Relaxed structures: ZnGa2GeN4

In ZnGa2GeN4, every Ge atom was replaced by Si or Sn. Each began in the structure of ZnGa2GeN4, and the atoms and the lattice relaxed within its symmetry.

ZnGa2GeN4 (I-42m), relaxed in LDA (GPAW):
{"group": "I-42m", "cell": {"a": 4.504, "c": 8.868}, "sites": [["Ga", "4d", 0, 0.5, 0.25], ["Ge", "2b", 0, 0, 0.5], ["N", "8i", 0.2372, 0.2372, 0.6228], ["Zn", "2a", 0, 0, 0]]}

ZnGa2GeN4 (I-42m), relaxed in SCAN+rVV10 (VASP):
{"group": "I-42m", "cell": {"a": 4.521, "c": 8.842}, "sites": [["Ga", "4d", 0, 0.5, 0.25], ["Ge", "2b", 0, 0, 0.5], ["N", "8i", 0.2344, 0.2344, 0.6251], ["Zn", "2a", 0, 0, 0]]}

ZnGa2SiN4 (I-42m), relaxed in r2SCAN (our DFT code):
{"group": "I-42m", "cell": {"a": 4.473, "c": 8.623}, "sites": [["Ga", "4d", 0, 0.5, 0.25], ["N", "8i", 0.2229, 0.2229, 0.6204], ["Si", "2b", 0, 0, 0.5], ["Zn", "2a", 0, 0, 0]]}

ZnGa2SiN4 (I-42m), relaxed in PBEsol (our DFT code):
{"group": "I-42m", "cell": {"a": 4.466, "c": 8.642}, "sites": [["Ga", "4d", 0, 0.5, 0.25], ["N", "8i", 0.2241, 0.2241, 0.6202], ["Si", "2b", 0, 0, 0.5], ["Zn", "2a", 0, 0, 0]]}

ZnGa2SiN4 (I-42m), relaxed in SCAN+rVV10 (VASP):
{"group": "I-42m", "cell": {"a": 4.469, "c": 8.598}, "sites": [["Ga", "4d", 0, 0.5, 0.25], ["N", "8i", 0.2229, 0.2229, 0.6202], ["Si", "2b", 0, 0, 0.5], ["Zn", "2a", 0, 0, 0]]}

ZnGa2SiN4 (I-42m), relaxed in LDA (SIESTA):
{"group": "I-42m", "cell": {"a": 4.44, "c": 8.568}, "sites": [["Ga", "4d", 0, 0.5, 0.25], ["N", "8i", 0.2248, 0.2248, 0.6202], ["Si", "2b", 0, 0, 0.5], ["Zn", "2a", 0, 0, 0]]}

ZnGa2SnN4 (I-42m), relaxed in PBEsol (our DFT code):
{"group": "I-42m", "cell": {"a": 4.603, "c": 9.314}, "sites": [["Ga", "4d", 0, 0.5, 0.25], ["N", "8i", 0.2466, 0.2466, 0.1328], ["Sn", "2b", 0, 0, 0.5], ["Zn", "2a", 0, 0, 0]]}

ZnGa2SnN4 (I-42m), relaxed in LDA (GPAW):
{"group": "I-42m", "cell": {"a": 4.583, "c": 9.255}, "sites": [["Ga", "4d", 0, 0.5, 0.25], ["N", "8i", 0.2461, 0.2461, 0.1299], ["Sn", "2b", 0, 0, 0.5], ["Zn", "2a", 0, 0, 0]]}

ZnGa2SnN4 (I-42m), relaxed in SCAN+rVV10 (VASP):
{"group": "I-42m", "cell": {"a": 4.602, "c": 9.309}, "sites": [["Ga", "4d", 0, 0.5, 0.25], ["N", "8i", 0.2471, 0.2471, 0.133], ["Sn", "2b", 0, 0, 0.5], ["Zn", "2a", 0, 0, 0]]}

ZnGa2SnN4 (I-42m), held on the lattice of ZnGa2GeN4, relaxed in r2SCAN (our DFT code):
{"group": "I-42m", "cell": {"a": 4.524, "c": 8.867}, "sites": [["Ga", "4d", 0, 0.5, 0.25], ["N", "8i", 0.2457, 0.2457, 0.1333], ["Sn", "2b", 0, 0, 0.5], ["Zn", "2a", 0, 0, 0]]}

ZnGa2SnN4 (I-42m), held on the lattice of ZnGa2GeN4, relaxed in PBEsol (our DFT code):
{"group": "I-42m", "cell": {"a": 4.519, "c": 8.878}, "sites": [["Ga", "4d", 0, 0.5, 0.25], ["N", "8i", 0.2447, 0.2447, 0.133], ["Sn", "2b", 0, 0, 0.5], ["Zn", "2a", 0, 0, 0]]}

ZnGa2SnN4 (I-42m), held on the lattice of ZnGa2GeN4, relaxed in SCAN+rVV10 (VASP):
{"group": "I-42m", "cell": {"a": 4.52, "c": 8.844}, "sites": [["Ga", "4d", 0, 0.5, 0.25], ["N", "8i", 0.2452, 0.2452, 0.1332], ["Sn", "2b", 0, 0, 0.5], ["Zn", "2a", 0, 0, 0]]}

ZnGa2SnN4 (I-42m), held on the lattice of ZnGa2GeN4, relaxed in LDA (SIESTA):
{"group": "I-42m", "cell": {"a": 4.493, "c": 8.823}, "sites": [["Ga", "4d", 0, 0.5, 0.25], ["N", "8i", 0.2436, 0.2436, 0.1334], ["Sn", "2b", 0, 0, 0.5], ["Zn", "2a", 0, 0, 0]]}
